Relaxed structures: Mo2C

The amount of Au in Mo2C was varied, by putting it in place of one Mo atom in cells of 27 and 9 atoms. In each cell the atoms and the lattice relaxed.

Au substituting for Mo in Mo2C (P-31m), 5.56% Au, relaxed in r2SCAN:
27
Lattice="5.2069 0 -4.7603 -2.6454 -4.5132 -4.8062 -2.6454 4.5132 -4.8062" pbc="T T T"
Mo -1.655 0 -10.897
Mo 0.852 -1.572 -10.7
Mo 0.852 1.572 -10.7
C -0.051 0 -9.572
Au -3.353 0 -8.653
Mo 1.636 -2.986 -8.436
Mo -0.919 -1.544 -8.358
Mo 1.667 0 -8.374
Mo -0.919 1.544 -8.358
Mo 1.636 2.986 -8.436
C 2.545 -1.548 -7.195
C 2.545 1.548 -7.195
C -0.057 -3.02 -7.147
C -2.663 -1.56 -7.141
C -2.663 1.56 -7.141
C -0.057 3.02 -7.147
Mo -1.813 -3.058 -5.987
Mo 0.838 -1.529 -5.955
Mo -1.738 0 -6.019
Mo 3.409 0 -6.03
Mo 0.838 1.529 -5.955
Mo -1.813 3.058 -5.987
C -0.043 0 -4.822
C 5.119 0 -4.75
Mo 1.674 0 -3.558
Mo -0.875 -1.473 -3.545
Mo -0.875 1.473 -3.545

Au substituting for Mo in Mo2C (P-31m), 5.56% Au, relaxed in PBEsol:
27
Lattice="5.1699 0 -4.7422 -2.6245 -4.4799 -4.7857 -2.6245 4.4799 -4.7857" pbc="T T T"
Mo -1.663 0 -10.836
Mo 0.846 -1.547 -10.669
Mo 0.846 1.547 -10.669
C -0.045 0 -9.534
Au -3.362 0 -8.583
Mo 1.63 -2.965 -8.395
Mo 1.63 2.965 -8.395
Mo -0.906 -1.53 -8.331
Mo 1.666 0 -8.341
Mo -0.906 1.53 -8.331
C 2.53 -1.531 -7.16
C 2.53 1.531 -7.16
C -0.053 -2.998 -7.123
C -2.636 -1.536 -7.125
C -2.636 1.536 -7.125
C -0.053 2.998 -7.123
Mo -1.796 -3.027 -5.964
Mo -1.729 0 -5.982
Mo 3.387 0 -5.999
Mo -1.796 3.027 -5.964
Mo 0.831 -1.515 -5.934
Mo 0.831 1.515 -5.934
C -0.037 0 -4.793
C 5.096 0 -4.732
Mo -0.868 -1.464 -3.534
Mo 1.672 0 -3.549
Mo -0.868 1.464 -3.534

Au substituting for Mo in Mo2C (P-31m), 5.56% Au, relaxed in r2SCAN+SOC:
27
Lattice="5.2079 0 -4.7608 -2.6435 -4.5124 -4.8041 -2.6435 4.5124 -4.8041" pbc="T T T"
Mo -1.652 0 -10.892
Mo 0.856 -1.571 -10.698
Mo 0.856 1.571 -10.698
C -0.046 0 -9.569
Au -3.349 0 -8.65
Mo 1.637 -2.987 -8.433
Mo -0.917 -1.543 -8.357
Mo 1.67 0 -8.371
Mo -0.917 1.543 -8.357
Mo 1.637 2.987 -8.433
C 2.547 -1.548 -7.193
C 2.547 1.548 -7.193
C -0.055 -3.019 -7.145
C -2.662 -1.557 -7.142
C -2.662 1.557 -7.142
C -0.055 3.019 -7.145
Mo -1.811 -3.057 -5.985
Mo 0.84 -1.527 -5.954
Mo -1.737 0 -6.017
Mo 3.413 0 -6.028
Mo 0.84 1.527 -5.954
Mo -1.811 3.057 -5.985
C -0.041 0 -4.82
C 5.125 0 -4.747
Mo 1.675 0 -3.557
Mo -0.874 -1.473 -3.544
Mo -0.874 1.473 -3.544

Au substituting for Mo in Mo2C (P-31m), 16.7% Au, relaxed in r2SCAN:
9
Lattice="-0.2074 0 -4.8629 -5.3177 0 -0.2256 -2.6588 4.4807 -0.1128" pbc="T T T"
Au -3.711 0 -3.911
Mo -6.312 1.573 -3.893
Mo -3.653 2.908 -3.78
C -5.366 2.883 -2.57
C -2.707 1.597 -2.457
Mo -1.804 0 -1.441
Mo -7.112 2.987 -1.427
Mo -4.453 1.494 -1.314
C -0.277 0 -0.126

Au substituting for Mo in Mo2C (P-31m), 16.7% Au, relaxed in PBEsol:
9
Lattice="-0.1772 0 -4.8376 -5.2664 0 -0.1937 -2.6332 4.447 -0.0968" pbc="T T T"
Au -3.639 0 -3.873
Mo -6.244 1.55 -3.838
Mo -3.611 2.897 -3.741
C -5.323 2.888 -2.542
C -2.69 1.559 -2.445
Mo -1.766 0 -1.401
Mo -7.041 2.95 -1.384
Mo -4.408 1.497 -1.287
C -0.217 0 -0.097

Au substituting for Mo in Mo2C (P-31m), 16.7% Au, relaxed in r2SCAN+SOC:
9
Lattice="-0.2052 0 -4.8584 -5.3179 0 -0.223 -2.659 4.4793 -0.1115" pbc="T T T"
Au -3.715 0 -3.901
Mo -6.31 1.574 -3.888
Mo -3.651 2.905 -3.776
C -5.365 2.886 -2.568
C -2.706 1.594 -2.457
Mo -1.805 0 -1.435
Mo -7.111 2.987 -1.424
Mo -4.452 1.492 -1.312
C -0.273 0 -0.123

Au substituting for Mo in Mo2C (P-31m), 16.7% Au, relaxed in HSE06:
9
Lattice="-0.1946 0 -4.8256 -5.2694 0 -0.212 -2.6347 4.4679 -0.106" pbc="T T T"
Au -3.664 0 -3.868
Mo -6.252 1.558 -3.845
Mo -3.617 2.91 -3.739
C -5.323 2.885 -2.541
C -2.688 1.583 -2.435
Mo -1.768 0 -1.43
Mo -7.053 2.963 -1.405
Mo -4.418 1.505 -1.299
C -0.246 0 -0.119
